Relaxed structures: YTaO4

One point defect at a time was put into YTaO4: Y vacancy; Ta-on-Y antisite; Y-on-Ta antisite. The perfect cell has 24 atoms. Its lattice was held, and the atoms relaxed.

A neutral Y-on-Ta antisite in YTaO4 (P2/c), 24-atom cell, spin-polarized, relaxed in PBE (VASP):
24
Lattice="-4.5474 0 -5.3012 5.148 5.5392 0.0002 5.148 -5.5392 0.0002" pbc="T T T"
O 1.892 2.584 -5.26
O -0.826 3.068 -5.299
O -0.739 -2.411 -5.145
O 1.852 -0.417 -4.893
O -3.199 -0.341 -4.668
Ta 2.989 -1.708 -4.037
Y 0.45 1.317 -3.976
Y 5.598 1.381 -3.976
Ta 3.06 3.831 -3.914
O 4.1 -0.341 -3.284
O -0.951 -0.417 -3.058
O 1.64 -2.411 -2.807
O 4.157 -2.955 -2.692
O 1.727 3.068 -2.652
O 4.099 2.442 -2.563
O 6.568 0.218 -2.34
O 1.513 0.444 -2.095
Y 5.244 -1.344 -1.382
Y 2.724 -3.914 -1.325
Y 0.204 -1.344 -1.269
Ta 2.724 1.687 -1.325
O 3.936 0.444 -0.556
O 9.176 0.218 -0.311
O 6.498 -3.098 -0.087
